Relaxed structures: GeSi2

One point defect at a time was put into GeSi2: Si vacancy (next to 1 Ge and 3 Si); Ge vacancy (site 2 of 2); Li interstitial. The perfect cell has 24 atoms. Its lattice was held, and the atoms relaxed.

A neutral Si vacancy (next to 1 Ge and 3 Si) in GeSi2 (P3m1), 24-atom cell, relaxed in PBEsol (Quantum ESPRESSO):
{"group": "P3m1", "cell": {"a": 7.784, "c": 9.522}, "sites": [["Ge", "1a", 0, 0, 0.0218], ["Ge", "1b", "1/3", "2/3", 0.4295], ["Ge", "3d", 0.3266, 0.1633, 0.4142], ["Ge", "3d", 0.5013, 0.0025, 0.0869], ["Si", "1b", "1/3", "2/3", 0.1707], ["Si", "1c", "2/3", "1/3", 0.4934], ["Si", "1c", "2/3", "1/3", 0.7464], ["Si", "3d", 0.1636, 0.3272, 0.7643], ["Si", "3d", 0.164, 0.328, 0.5142], ["Si", "3d", 0.3174, 0.1587, 0.1565], ["Si", "3d", 0.5007, 0.0014, 0.8336]]}

A neutral Ge vacancy (site 2 of 2) in GeSi2 (P3m1), 24-atom cell, relaxed in PBEsol (Quantum ESPRESSO):
{"group": "P3m1", "cell": {"a": 7.784, "c": 9.522}, "sites": [["Ge", "1c", "2/3", "1/3", 0.0674], ["Ge", "3d", 0.1592, 0.3184, 0.0831], ["Ge", "3d", 0.5008, 0.0015, 0.4093], ["Si", "1a", 0, 0, 0.378], ["Si", "1b", "1/3", "2/3", 0.4949], ["Si", "1b", "1/3", "2/3", 0.7459], ["Si", "1c", "2/3", "1/3", 0.8091], ["Si", "3d", 0.1651, 0.3301, 0.8257], ["Si", "3d", 0.3207, 0.1603, 0.4845], ["Si", "3d", 0.3275, 0.1637, 0.7358], ["Si", "3d", 0.5004, 0.0008, 0.1571]]}

A neutral Li interstitial in GeSi2 (P3m1), 24-atom cell, relaxed in PBEsol (Quantum ESPRESSO):
{"group": "P3m1", "cell": {"a": 7.784, "c": 9.522}, "sites": [["Ge", "1a", 0, 0, 0.4272], ["Ge", "1c", "2/3", "1/3", 0.0806], ["Ge", "3d", 0.1675, 0.3349, 0.0825], ["Ge", "3d", 0.5006, 0.0011, 0.4177], ["Li", "1a", 0, 0, 0.9181], ["Si", "1a", 0, 0, 0.1772], ["Si", "1b", "1/3", "2/3", 0.4978], ["Si", "1b", "1/3", "2/3", 0.743], ["Si", "1c", "2/3", "1/3", 0.8303], ["Si", "3d", 0.1707, 0.3414, 0.8256], ["Si", "3d", 0.3355, 0.1678, 0.7505], ["Si", "3d", 0.3356, 0.1678, 0.5046], ["Si", "3d", 0.5012, 0.0023, 0.1662]]}
